Relaxed structures: KS

The crystal structure of KS was changed from P-62m to rocksalt, NiAs type or wurtzite. The composition was held, and the atoms and the lattice relaxed within each structure's symmetry.

KS (P-62m), relaxed in r2SCAN (VASP):
{"group": "P-62m", "cell": {"a": 8.51, "c": 5.84}, "sites": [["K", "3f", 0, 0.307, 0], ["K", "3g", 0, 0.6421, 0.5], ["S", "2e", 0, 0, 0.3188], ["S", "4h", "1/3", "2/3", 0.1826]]}

KS (P-62m), relaxed in optB88-vdW (SIESTA):
{"group": "P-62m", "cell": {"a": 8.532, "c": 5.763}, "sites": [["K", "3f", 0, 0.3094, 0], ["K", "3g", 0, 0.6436, 0.5], ["S", "2e", 0, 0, 0.3103], ["S", "4h", "1/3", "2/3", 0.1915]]}

KS (Fm-3m), unstable to distortion according to a learned potential, relaxed in r2SCAN (VASP):
{"group": "Fm-3m", "cell": {"a": 6.4}, "sites": [["K", "4a", 0, 0, 0], ["S", "4b", 0, 0, 0.5]]}

KS (Fm-3m), unstable to distortion according to a learned potential, relaxed in PBEsol (VASP):
{"group": "Fm-3m", "cell": {"a": 6.317}, "sites": [["K", "4a", 0, 0, 0], ["S", "4b", 0, 0, 0.5]]}

KS (Fm-3m), unstable to distortion according to a learned potential, relaxed in optB88-vdW (SIESTA):
{"group": "Fm-3m", "cell": {"a": 6.386}, "sites": [["K", "4a", 0, 0, 0], ["S", "4b", 0, 0, 0.5]]}

KS (P63/mmc), started as NiAs type, unstable to distortion according to a learned potential, relaxed in r2SCAN (VASP):
{"group": "P6_3/mmc", "cell": {"a": 3.782, "c": 9.213}, "sites": [["K", "2a", 0, 0, 0], ["S", "2c", "1/3", "2/3", 0.25]]}

KS (P63/mmc), started as NiAs type, unstable to distortion according to a learned potential, relaxed in PBEsol (VASP):
{"group": "P6_3/mmc", "cell": {"a": 3.654, "c": 9.245}, "sites": [["K", "2a", 0, 0, 0], ["S", "2c", "1/3", "2/3", 0.25]]}

KS (P63/mmc), started as NiAs type, unstable to distortion according to a learned potential, relaxed in optB88-vdW (SIESTA):
{"group": "P6_3/mmc", "cell": {"a": 3.782, "c": 9.195}, "sites": [["K", "2a", 0, 0, 0], ["S", "2c", "1/3", "2/3", 0.25]]}

KS (P63/mmc), started as wurtzite, unstable to distortion according to a learned potential, relaxed in r2SCAN (VASP):
{"group": "P6_3/mmc", "cell": {"a": 5.482, "c": 6.294}, "sites": [["K", "2d", "1/3", "2/3", 0.75], ["S", "2c", "1/3", "2/3", 0.25]]}

KS (P63/mmc), started as wurtzite, unstable to distortion according to a learned potential, relaxed in PBEsol (VASP):
{"group": "P6_3/mmc", "cell": {"a": 5.426, "c": 6.205}, "sites": [["K", "2d", "1/3", "2/3", 0.75], ["S", "2c", "1/3", "2/3", 0.25]]}

KS (P63/mmc), started as wurtzite, unstable to distortion according to a learned potential, relaxed in optB88-vdW (SIESTA):
{"group": "P6_3/mmc", "cell": {"a": 5.421, "c": 6.308}, "sites": [["K", "2d", "1/3", "2/3", 0.75], ["S", "2c", "1/3", "2/3", 0.25]]}
